Cubic Tb3Ni3Bi4 from first principles

The starting structure is that of Nd3Ni3Bi4 (I-43d), with Nd replaced by Tb.

VASP relaxed the atoms and the lattice in PBE, with PBE PAW potentials (Ni_pv, Tb_3, Bi), a 520 eV cutoff, Gaussian smearing of 0.1 eV and 4×4×4 k-points along the computed cell's own vectors. The spins are collinear and spin–orbit coupling is left out, so no moment has an orbital part. An atom's moment is the part within a sphere round it, so the atoms' moments needn't add up to the cell's.

Computing times, on virtual CPUs of a shared server
Method | k-points | Work | Runs | Total CPU time
PBE (VASP) | 4×4×4 | 1 cell of 20 atoms, relaxed | 4 | 2.7 h
A total includes any relaxation, mostly from another method's geometry, and further runs for band edges, spin states, other properties or references, whose cells and meshes can differ.

The 4f electrons of Tb are frozen in the core, as in Tb³⁺, so no computed moment includes theirs. By Hund's rules the free ion has 9 μB, from spin and orbit together, and a crystal's field can lower that. The PBE formation energy is against the pure elements, each relaxed by the same method, and has no fitted corrections. In a test on known compounds, such values lay typically 0.05 eV per atom from measured enthalpies, and over 0.18 in one case of ten. It doesn't show whether the crystal is stable against other compounds.

The crystal is cubic (I-43d). Its 20-atom cell in extended XYZ format, in Å:
20
Lattice="-4.858 4.858 4.858 4.858 -4.858 4.858 4.858 4.858 -4.858" pbc="T T T"
Ni 0 2.429 3.643
Ni 0 7.287 1.214
Ni 2.429 3.643 0
Ni 7.287 1.214 0
Ni 3.643 0 2.429
Ni 1.214 0 7.287
Tb 4.858 -2.429 3.643
Tb 4.858 2.429 1.214
Tb -2.429 3.643 4.858
Tb 2.429 1.214 4.858
Tb 3.643 4.858 -2.429
Tb 1.214 4.858 2.429
Bi 1.697 1.697 1.697
Bi 1.697 -1.697 3.161
Bi 3.161 1.697 -1.697
Bi 4.126 4.126 4.126
Bi -1.697 3.161 1.697
Bi -0.732 0.732 5.59
Bi 0.732 5.59 -0.732
Bi 5.59 -0.732 0.732

Spin moments in μB, without the 4f electrons of Tb, in the same order of atoms:
PBE: 0.00 0.00 0.00 0.00 0.00 0.00 0.00 0.00 0.00 0.00 0.00 0.00 0.00 0.00 0.00 0.00 0.00 0.00 0.00 0.00

Property | Method and value
Net spin moment of the 20-atom cell, without the 4f electrons of Tb | PBE gives 0.00 μB
Formation energy | PBE gives −0.561 eV/atom
Volume | PBE gives 22.93 Å³ per atom

In PBE the state given has no atom with a moment of 0.1 μB or more, and no gap or one of under 0.1 eV. Its spins started with sizes of 1.5 μB on Ni. The crystal was first relaxed from a start with parallel spins, and two other patterns of signs were then tried at that geometry. Both ended with much the same moments as the first. An order that wasn't tried may lie lower. The relaxation kept the symmetry of the atoms and their starting spins. Any distortions of under 0.02 Å were then averaged out.